Trigonal AlBNAs from first principles

The starting structure is that of BN (F-43m), with half of the N replaced by As and half of the B replaced by Al in one ordered arrangement.

Structure relaxed by PBEsol in the program Quantum ESPRESSO. Also run on that structure: the hybrid HSE06 (VASP) and r2SCAN+D3(BJ) (GPAW). Relaxed separately: the machine-learned potential PET-OMat-S.

Computing times, on virtual CPUs of a shared server
Method | k-points | One run
PBEsol (Quantum ESPRESSO) | 13×13×13 | 88 s on 1 CPU
r2SCAN+D3(BJ) (GPAW) | 13×13×13 | not given
HSE06 (VASP) | 7×7×7 | not given
PET-OMat-S | n/a | under 1 s on 1 CPU
One run is the wall time to compute the 4-atom cell from scratch, at fixed geometry with those k-points, plus any analysis of its bands, orbitals and charges, which differs between methods.

The HSE06 k-mesh misses a band edge, which was reached by a step of 0.40 eV along the PBEsol bands.

The crystal is trigonal (R3m). Its primitive cell in POSCAR format:
AlBNAs
1.0
-3.2509 0 0
1.6254 -2.8153 0
1.6254 0.9384 5.4183
B N Al As
1 1 1 1
Direct
0.0363 0.0182 0.0545
0.2308 0.1154 0.3462
0.9644 0.4822 0.4466
0.2685 0.6343 0.9028

Al has 1 As at 2.47 and 3 N at 1.95 Å; B has 3 As at 2.05 and 1 N at 1.58 Å.

At 0 K, PBEsol finds no imaginary vibration at the zone centre.

Band gap (eV): PBEsol gives 0.15, HSE06 gives 0.98, r2SCAN+D3(BJ) gives 0.56
Formation energy (eV/atom): PBEsol gives −0.604, PET-OMat-S gives −0.576
Volume per atom (Å³): PBEsol gives 12.40, PET-OMat-S gives 12.68
Bulk modulus (GPa): PET-OMat-S gives 142
Harmonic-mean electron mass (m_e): r2SCAN+D3(BJ) gives 0.352
Harmonic-mean hole mass (m_e): r2SCAN+D3(BJ) gives 0.30
Highest TO phonon at Γ (cm⁻¹): PBEsol gives 864, PET-OMat-S gives 833